Relaxed structures: Zn2HfSnO6

A uniaxial stress strained Zn2HfSnO6 along [0001]. Positive strain is tensile. The atoms and the rest of the lattice relaxed, so that the only stress is the imposed one.

Zn2HfSnO6 (R3), relaxed in PBE (VASP):
{"group": "R3", "cell": {"a": 5.337, "c": 14.374}, "sites": [["Hf", "3a", 0, 0, 0.9979], ["O", "9b", 0.0153, 0.6489, 0.2596], ["O", "9b", 0.0186, 0.3706, 0.7608], ["Sn", "3a", 0, 0, 0.5012], ["Zn", "3a", 0, 0, 0.2158], ["Zn", "3a", 0, 0, 0.7268]]}

Zn2HfSnO6 (R3), -0.5% uniaxial strain along [0001], relaxed in PBE (VASP):
{"group": "R3", "cell": {"a": 5.344, "c": 14.303}, "sites": [["Hf", "3a", 0, 0, 0.9978], ["O", "9b", 0.0157, 0.6492, 0.2597], ["O", "9b", 0.0184, 0.3146, 0.0941], ["Sn", "3a", 0, 0, 0.501], ["Zn", "3a", 0, 0, 0.2161], ["Zn", "3a", 0, 0, 0.7265]]}

Zn2HfSnO6 (R3), -1% uniaxial strain along [0001], relaxed in PBE (VASP):
{"group": "R3", "cell": {"a": 5.351, "c": 14.231}, "sites": [["Hf", "3a", 0, 0, 0.9977], ["O", "9b", 0.0161, 0.6495, 0.2598], ["O", "9b", 0.0181, 0.3144, 0.0941], ["Sn", "3a", 0, 0, 0.5008], ["Zn", "3a", 0, 0, 0.2165], ["Zn", "3a", 0, 0, 0.7262]]}

Zn2HfSnO6 (R3), -1.5% uniaxial strain along [0001], relaxed in PBE (VASP):
{"group": "R3", "cell": {"a": 5.358, "c": 14.159}, "sites": [["Hf", "3a", 0, 0, 0.0024], ["O", "9b", 0.0333, 0.6836, 0.0735], ["O", "9b", 0.0368, 0.3524, 0.5726], ["Sn", "3a", 0, 0, 0.4995], ["Zn", "3a", 0, 0, 0.2739], ["Zn", "3a", 0, 0, 0.7831]]}

Zn2HfSnO6 (R3), -1.5% uniaxial strain along [0001], other dimensions held, relaxed in PBE (VASP):
{"group": "R3", "cell": {"a": 5.337, "c": 14.159}, "sites": [["Hf", "3a", 0, 0, 0.9976], ["O", "9b", 0.0161, 0.7002, 0.5936], ["O", "9b", 0.0172, 0.3138, 0.0944], ["Sn", "3a", 0, 0, 0.5004], ["Zn", "3a", 0, 0, 0.2162], ["Zn", "3a", 0, 0, 0.7244]]}
